Computed properties of CsNO2 (C2)

CsNO2 was derived from KNO2 (C2) by replacing K by Cs.

VASP relaxed the cell in PBEsol, with PBE PAW potentials (N, O, Cs_sv), a 520 eV cutoff, Gaussian smearing of 0.02 eV. A copy was also relaxed with the hybrid HSE06 (VASP) and the machine-learned potential SevenNet-0+D3(BJ).

Computing times, on virtual CPUs of a shared Intel Xeon server
Method | k-points | One run
PBEsol (VASP) | 7×7×6 | 42 s on 1 CPU
r2SCAN (VASP) | 7×7×6 | 2.2 min on 1 CPU
DD-r2SCANH (VASP) | 4×4×4 | 3.7 min on 2 CPUs
HSE06 (VASP) | 4×4×4 | 2.9 min on 6 CPUs
SevenNet-0+D3(BJ) | n/a | under 1 s on 1 CPU
One run is the wall time to compute the 4-atom cell from scratch, at fixed geometry with those k-points, plus any analysis of its bands, orbitals and charges, which differs between methods. One run of DD-r2SCANH (VASP) leaves out the run for its permittivity. Semilocal runs correct the energies, forces and stresses of HSE06 (VASP) for a coarse k-mesh, and a single run's time leaves them out.

The HSE06 k-mesh is coarse, which can put its gap about 0.05 eV off.

data_CsNO2
_symmetry_space_group_name_H-M 'C2'
_symmetry_Int_Tables_number 5
_cell_length_a 7.969
_cell_length_b 5.17
_cell_length_c 5.046
_cell_angle_alpha 90
_cell_angle_beta 110.78
_cell_angle_gamma 90
loop_
_atom_site_label
_atom_site_fract_x
_atom_site_fract_y
_atom_site_fract_z
N1 0 0.6083 0.5
O1 0.0891 0.4789 0.7172
Cs1 0 0.9973 0

Property | PBEsol | HSE06 | SevenNet-0+D3(BJ)
Band gap (eV) | 2.42 | 4.51 | n/a
Formation energy (eV/atom) | −1.028 | −0.927 | −1.079
Volume per atom (Å³) | 24.30 | 25.54 | 24.45
Mean static permittivity | 5.6 | n/a | n/a
Bulk modulus (GPa) | 14 | n/a | 17

In PBEsol the gap is indirect; the valence edge is mainly O p and N p; the conduction edge is mainly N p and O p. The hybrid DD-r2SCANH in the program VASP disagrees on the band gap, giving 7.53 eV. LDA in the program GPAW disagrees on the volume per atom, giving 22.24 Å³. Local-orbital vdW-DF-C09 in the program SIESTA has no result, as its relaxation didn't settle in 14 steps.

A sample of this composition has been made, with a cell that fits P3121 (quoted by Duan et al., 2001).

At 0 K, PBEsol finds a vibration that is very soft or unstable, though PBEsol in the program Quantum ESPRESSO finds no imaginary vibration at the zone centre.